Relaxed structures: Ge3Si5

The amount of As in Ge3Si5 was varied, by putting it in place of one Si atom (site 1 of 5) in cells of 32, 16 and 8 atoms. In each cell the atoms and the lattice relaxed.

As substituting for Si (site 1 of 5) in Ge3Si5 (Pm), 5% As, relaxed in PBEsol (GPAW):
32
Lattice="4.5322 0 6.4014 -6.7695 7.8298 -0.0203 -6.7695 -7.8298 -0.0203" pbc="T T T"
Ge -4.498 -3.892 0.747
Si -7.901 -1.952 0.747
Ge -11.267 -0.023 0.726
Si -7.899 1.957 0.746
Si -7.901 5.867 0.747
Ge -4.511 0.009 0.761
Si -1.169 1.957 0.782
Ge -4.511 3.906 0.761
Ge -5.678 -5.872 1.484
Ge -9.002 -3.902 1.59
Ge -5.672 -1.953 1.592
Ge -8.993 0.004 1.589
Ge -2.233 -0.013 1.61
Ge -5.674 1.957 1.605
Ge -8.993 3.911 1.589
Ge -5.672 5.868 1.592
As -5.618 -5.872 3.986
Si -2.235 -3.903 4.022
Si -5.613 -1.949 3.996
Si -9.005 -0.012 4.001
Si -2.251 0.006 4.019
Si -5.627 1.957 4.008
Si -2.251 3.909 4.019
Si -5.613 5.864 3.996
Si -6.753 0.002 4.737
Si -6.753 3.913 4.737
Si -3.293 -5.872 4.824
Si -6.781 -3.861 4.756
Si -3.365 -1.955 4.789
Si -0.011 -0.054 4.776
Si -3.375 1.957 4.786
Si -3.365 5.869 4.789

As substituting for Si (site 1 of 5) in Ge3Si5 (Pm), 10% As, relaxed in PBEsol (GPAW):
16
Lattice="-6.7979 3.9178 -0.0118 6.7979 3.9178 0.0118 2.2549 -3.9178 -6.3823" pbc="T T T"
Si 1.106 -1.959 -5.609
Ge -2.263 -0.022 -5.613
Ge 4.535 0.022 -5.601
Si 1.119 1.959 -5.624
Ge 3.361 -1.959 -4.859
Ge 0.024 0.007 -4.777
Ge 3.344 1.959 -4.761
Ge 0.024 3.911 -4.777
Si -0.006 -0.006 -2.366
As -3.396 1.959 -2.364
Si 3.4 1.959 -2.36
Si -0.006 3.924 -2.366
Si 2.223 0.062 -1.601
Si -1.053 1.959 -1.569
Si 5.659 1.959 -1.593
Si 2.223 3.856 -1.601

As substituting for Si (site 1 of 5) in Ge3Si5 (Pm), 20% As, relaxed in PBEsol (GPAW):
8
Lattice="0 -3.9105 0 -6.8611 0 -0.017 2.2709 0 -6.4179" pbc="T T T"
Si 1.107 -1.955 -5.655
Ge -2.286 0 -5.643
Ge -3.504 -1.955 -4.9
Ge 0.012 0 -4.801
As -3.418 -1.955 -2.386
Si 0.005 0 -2.38
Si -1.054 -1.955 -1.575
Si -4.656 0 -1.6
